Tetragonal LuIn2Ga from first principles

The starting structure is that of LuIn3 (Pm-3m), with 1/3 of the In replaced by Ga in one ordered arrangement.

We optimised the atoms and lattice with plane-wave PBEsol in VASP, keeping the symmetry. For comparison we relaxed it with the machine-learned potential SevenNet-0.

Computing times, on virtual CPUs of a shared server
Method | k-points | One run
PBEsol (VASP) | 8×8×8 | 93 s on 1 CPU
r2SCAN (VASP) | 8×8×8 | 8.5 min on 1 CPU
SevenNet-0 | n/a | under 1 s on 1 CPU
One run is the wall time to compute the 4-atom cell from scratch, at fixed geometry with those k-points, plus any analysis of its bands, orbitals and charges, which differs between methods.

The density of states is a broadened average over interpolated bands, and can be 20% or more from the value at the Fermi level itself. The Fermi velocity is from interpolated bands, which at times puts it 10 to 20% too low.

The crystal is tetragonal (P4/mmm). Its primitive cell in JSON:
{"lattice_angstrom": [[4.3693, 0.0, 0.0], [0.0, 0.0, -4.3693], [0.0, 4.4874, 0.0]], "species": ["Ga", "In", "In", "Lu"], "fractional": [[0.5, 0.5, 0.0], [0.5, 0.0, 0.5], [0.0, 0.5, 0.5], [0.0, 0.0, 0.0]]}

Formation energy (eV/atom): PBEsol gives −0.414, SevenNet-0 gives −0.377
Volume per atom (Å³): PBEsol gives 21.42, SevenNet-0 gives 22.74
Bulk modulus (GPa): PBEsol gives 68, SevenNet-0 gives 53
Density of states at E_F (states/eV per atom): PBEsol gives 0.40
Shear modulus (GPa): PBEsol gives 32, SevenNet-0 gives 11
Debye temperature from elasticity (K): PBEsol gives 222, SevenNet-0 gives 135
Highest phonon at Γ (cm⁻¹): PBEsol gives 155, SevenNet-0 gives 105
Mean Fermi velocity (10⁵ m/s): PBEsol gives 7.4

It has no band gap in PBEsol.

At 0 K, PBEsol finds no imaginary vibration at the zone centre, though SevenNet-0 finds a vibration that is very soft or unstable.